Relaxed structures: SrB2S4

In SrB2S4, one S atom in 24 (2-fold site) was replaced by P, Cl or As. All runs used one cell of 42 atoms, in which the atoms and the lattice relaxed.

SrB2S4 (R-3), relaxed in PBEsol:
{"group": "R-3", "cell": {"a": 8.598, "c": 21.451}, "sites": [["B", "18f", 0.034, 0.2176, 0.5807], ["S", "18f", 0.0362, 0.2333, 0.4153], ["S", "18f", 0.0476, 0.2803, 0.9067], ["Sr", "3a", 0, 0, 0], ["Sr", "6c", 0, 0, 0.1939]]}

P substituting for S (2-fold site) in SrB2S4 (R-3), 1 in 24, spin-polarized, relaxed in PBEsol:
42
Lattice="-8.6627 0.0448 0.056 -4.3695 7.403 0.2884 4.4158 1.9179 -14.0397" pbc="T T T"
S -3.227 5.676 -12.309
B -5.017 5.524 -12.098
B -2.651 7.385 -12.075
S -3.692 8.867 -12.09
S -2.105 2.552 -12.002
S -5.786 3.905 -12.041
S -6.223 6.86 -11.949
S -0.874 7.518 -11.878
B -5.459 8.497 -11.928
Sr -0.027 4.655 -11.049
Sr -4.377 2.136 -9.879
S 1.38 2.867 -8.99
S -2.267 4.219 -8.87
B 0.631 1.249 -8.847
B -3.283 5.676 -8.653
S -7.887 6.648 -8.683
S -5.056 5.301 -8.551
S -2.52 7.314 -8.569
B -6.105 6.78 -8.54
S -5.531 8.494 -8.363
Sr -0.039 4.414 -6.853
S -6.251 1.931 -5.453
S -7.597 8.154 -5.192
B -9.4 7.985 -5.08
B -2.7 2.408 -4.985
B -5.511 3.537 -5.035
S -10.13 6.352 -4.961
S -3.749 3.862 -4.771
S -6.5 5.012 -4.843
S -0.942 2.558 -4.642
Sr -4.176 7.106 -3.819
Sr -8.66 4.868 -2.621
S -7.51 2.06 -2.094
S -4.748 0.691 -2.013
B -2.968 0.976 -1.814
S -6.406 6.866 -1.781
B -5.765 2.155 -1.711
S -2.764 5.651 -1.521
P -2.122 2.617 -1.396
B -3.432 3.989 -1.37
S -5.221 3.777 -1.097
Sr -8.667 0.332 -0.021

As substituting for S (2-fold site) in SrB2S4 (R-3), 1 in 24, spin-polarized, relaxed in PBEsol:
42
Lattice="-8.6114 0.0015 -0.0314 -4.3068 7.4596 0.065 4.2513 2.324 -14.1556" pbc="T T T"
S -3.197 5.91 -12.453
S -3.661 9.117 -12.421
B -4.994 5.759 -12.315
S -6.201 7.111 -12.333
B -2.628 7.632 -12.343
B -5.433 8.749 -12.295
S -2.145 2.753 -12.188
S -5.766 4.143 -12.179
S -0.849 7.776 -12.184
Sr -0.081 4.899 -11.195
Sr -4.38 2.344 -10.057
S 1.306 3.106 -9.085
S -2.309 4.498 -9.068
S -7.911 6.931 -8.995
B 0.541 1.495 -8.93
B -3.324 5.965 -8.893
S -5.095 5.593 -8.793
B -6.132 7.076 -8.841
S -2.557 7.603 -8.824
S -5.565 8.798 -8.722
Sr -0.12 4.769 -7.031
S -6.216 2.137 -5.534
S -3.206 0.947 -5.379
B -5.465 3.771 -5.309
B -9.315 8.249 -5.304
B -2.663 2.661 -5.173
S -3.692 4.145 -5.245
S -6.477 5.239 -5.153
S -10.065 6.63 -5.138
S -0.901 2.808 -4.879
Sr -4.299 7.342 -4.125
Sr -8.58 4.986 -2.902
S -7.662 2.048 -2.174
S -6.435 7.003 -1.97
B -5.901 2.188 -1.869
S -2.863 5.754 -1.946
S -4.879 0.695 -1.805
B -3.093 1.023 -1.739
S -5.387 3.921 -1.72
B -3.589 4.142 -1.668
As -2.215 2.75 -1.248
Sr -8.575 0.133 -0.088
